Relaxed structures: Sr6AgIn

One point defect at a time was put into Sr6AgIn: In-on-Sr antisite (13-fold site); Ag vacancy; In interstitial. The perfect cell has 32 atoms. Its lattice was held, and the atoms relaxed.

Sr6AgIn (C2/m), relaxed in r2SCAN:
{"group": "C2/m", "cell": {"a": 8.207, "b": 8.207, "c": 11.155, "beta": 111.58}, "sites": [["Ag", "2a", 0, 0, 0], ["In", "2b", 0, 0.5, 0], ["Sr", "4i", 0.2475, 0.5, 0.4953], ["Sr", "8j", 0.1599, 0.2501, 0.8194]]}

Sr6AgIn (C2/m), relaxed in PBEsol:
{"group": "C2/m", "cell": {"a": 8.063, "b": 8.063, "c": 10.866, "beta": 111.78}, "sites": [["Ag", "2a", 0, 0, 0], ["In", "2b", 0, 0.5, 0], ["Sr", "4i", 0.2477, 0.5, 0.4956], ["Sr", "8j", 0.1582, 0.2501, 0.8163]]}

A neutral In-on-Sr antisite (13-fold site) in Sr6AgIn (C2/m), 32-atom cell, relaxed in r2SCAN:
32
Lattice="-2.9016 -2.9016 10.3726 11.6065 0 0 0 11.6065 0" pbc="T T T"
In 8.701 8.726 0.03
Ag -0.001 11.576 0.006
Ag 5.808 5.695 0.065
Ag 0.002 5.829 0.082
In 2.998 2.944 0.2
In 8.619 2.941 0.188
Sr 3.162 0.029 1.844
Sr 5.784 8.593 1.832
Sr 8.41 0.055 1.861
Sr 0.001 2.828 1.934
Sr 2.908 5.842 1.897
Sr 8.699 5.821 1.909
Sr 0.021 8.807 1.864
In 5.814 3.514 2.051
Sr 3.271 2.918 4.818
Sr 8.349 2.875 4.862
Sr 5.832 5.924 5.144
Sr 8.819 8.769 5.104
Sr 0.031 0.191 5.22
Sr -0.027 5.627 5.209
Sr 2.782 8.697 5.197
Sr 5.767 -0.196 5.347
Sr 2.932 5.648 8.399
Sr 8.684 5.753 8.448
Sr 0.001 2.876 8.507
Sr 5.809 2.888 8.518
Sr -0.075 8.72 8.468
Sr 5.871 8.679 8.513
Sr 8.703 0.045 8.609
Sr 2.904 -0.102 8.753
Ag 2.882 8.344 10.057
In 0.013 5.83 10.281

A neutral In-on-Sr antisite (13-fold site) in Sr6AgIn (C2/m), 32-atom cell, relaxed in PBEsol:
32
Lattice="-2.8507 -2.8507 10.0904 11.4029 0 0 0 11.4029 0" pbc="T T T"
In 8.555 8.569 0.032
Ag -0.005 11.364 0.034
Ag 5.704 5.596 0.056
Ag 0.006 5.731 0.083
In 2.97 2.884 0.164
In 8.435 2.881 0.168
Sr 3.049 0.027 1.831
Sr 8.338 0.04 1.843
Sr 5.686 8.476 1.831
Sr 0.003 2.805 1.895
Sr 2.879 5.725 1.876
Sr 8.526 5.714 1.884
Sr 0.018 8.615 1.857
In 5.703 3.323 1.969
Sr 8.261 2.84 4.748
Sr 3.146 2.856 4.74
Sr 5.716 5.766 5.008
Sr 8.619 8.59 4.979
Sr 5.691 -0.119 5.145
Sr 0.007 0.138 5.061
Sr -0.015 5.572 5.065
Sr 2.781 8.552 5.054
Sr -0.002 2.827 8.238
Sr 2.874 5.583 8.18
Sr 8.535 5.659 8.197
Sr 5.754 8.54 8.244
Sr -0.06 8.567 8.212
Sr 8.55 0.034 8.342
Sr 5.711 2.836 8.259
Sr 2.854 -0.066 8.389
Ag 2.839 8.294 9.854
In 0.005 5.72 10.027

A neutral Ag vacancy in Sr6AgIn (C2/m), 32-atom cell, relaxed in r2SCAN:
{"group": "C2/m", "cell": {"a": 16.414, "b": 16.414, "c": 11.155, "beta": 111.58}, "sites": [["Ag", "2b", 0, 0.5, 0], ["Ag", "4e", 0.25, 0.25, 0], ["In", "4g", 0, 0.2469, 0], ["In", "4i", 0.2462, 0, 0.9985], ["Sr", "4i", 0.1259, 0.5, 0.5039], ["Sr", "4i", 0.1269, 0, 0.5069], ["Sr", "8j", 0.0795, 0.376, 0.8204], ["Sr", "8j", 0.083, 0.1291, 0.8169], ["Sr", "8j", 0.1232, 0.2501, 0.4931], ["Sr", "8j", 0.1688, 0.3757, 0.1792], ["Sr", "8j", 0.1749, 0.1286, 0.1832]]}

A neutral Ag vacancy in Sr6AgIn (C2/m), 32-atom cell, relaxed in PBEsol:
{"group": "C2/m", "cell": {"a": 16.126, "b": 16.126, "c": 10.866, "beta": 111.78}, "sites": [["Ag", "2b", 0, 0.5, 0], ["Ag", "4e", 0.25, 0.25, 0], ["In", "4g", 0, 0.248, 0], ["In", "4i", 0.2472, 0, 0.9981], ["Sr", "4i", 0.1259, 0.5, 0.5038], ["Sr", "4i", 0.1267, 0, 0.5062], ["Sr", "8j", 0.079, 0.3758, 0.8172], ["Sr", "8j", 0.0816, 0.1285, 0.8139], ["Sr", "8j", 0.1234, 0.2501, 0.4937], ["Sr", "8j", 0.1699, 0.3754, 0.1828], ["Sr", "8j", 0.1749, 0.128, 0.1859]]}

A neutral In interstitial in Sr6AgIn (C2/m), 32-atom cell, relaxed in r2SCAN:
33
Lattice="-2.9016 -2.9016 10.3726 11.6065 0 0 0 11.6065 0" pbc="T T T"
Sr 2.921 -0.015 1.794
Sr 8.682 0.004 1.788
Sr -0.016 2.789 1.8
Sr 5.807 2.879 1.788
Sr 3.034 5.831 1.786
Sr 8.592 5.787 1.8
Sr 5.789 8.724 1.794
Sr 0.028 8.837 1.786
Ag 0.026 5.829 2.671
Sr 2.839 2.987 4.975
Sr 2.814 8.617 5.035
Sr 8.791 8.642 4.975
Sr 5.769 -0.034 5.117
Sr 8.751 2.948 5.075
Sr 0.028 -0.005 5.175
Sr 5.799 5.832 5.175
Sr 0 5.803 5.691
Sr 8.699 -0.074 8.335
Sr 5.729 2.896 8.335
Sr 2.902 -0.013 8.4
Sr 0.084 2.834 8.406
Sr 8.637 5.887 8.406
Sr 5.79 8.705 8.4
Sr 2.963 5.809 8.465
Sr 0.006 8.766 8.465
In 8.691 2.888 10.146
In 5.822 0.018 10.239
In -0.016 5.787 10.157
In -0.034 0.025 10.314
Ag 2.927 2.885 10.263
In 5.828 5.769 10.314
Ag 2.909 8.712 10.318
Ag 8.688 8.73 10.263

A neutral In interstitial in Sr6AgIn (C2/m), 32-atom cell, relaxed in PBEsol:
33
Lattice="-2.8507 -2.8507 10.0904 11.4029 0 0 0 11.4029 0" pbc="T T T"
Sr 2.874 -0.017 1.777
Sr 8.525 0.006 1.769
Sr -0.021 2.733 1.776
Sr 5.707 2.824 1.769
Sr 2.988 5.729 1.763
Sr 8.435 5.681 1.776
Sr 5.685 8.576 1.777
Sr 0.028 8.689 1.763
Ag 0.022 5.724 2.63
Sr 2.778 2.942 4.834
Sr 8.643 8.48 4.834
Sr 8.611 2.909 4.939
Sr 2.761 8.462 4.897
Sr 0.023 -0.006 5.033
Sr 5.675 -0.027 4.982
Sr 5.696 5.725 5.033
Sr 0.001 5.703 5.592
Sr 8.548 -0.073 8.066
Sr 2.851 -0.017 8.14
Sr 0.088 2.774 8.144
Sr 5.629 2.846 8.066
Sr 8.475 5.789 8.144
Sr 5.684 8.553 8.14
Sr 2.916 5.711 8.214
Sr 0.009 8.618 8.214
In 8.543 2.842 9.858
In -0.024 5.677 9.871
In -0.037 0.025 10.035
In 5.721 0.02 9.951
Ag 2.877 2.834 9.975
In 5.727 5.665 10.035
Ag 2.859 8.561 10.034
Ag 8.535 8.579 9.975
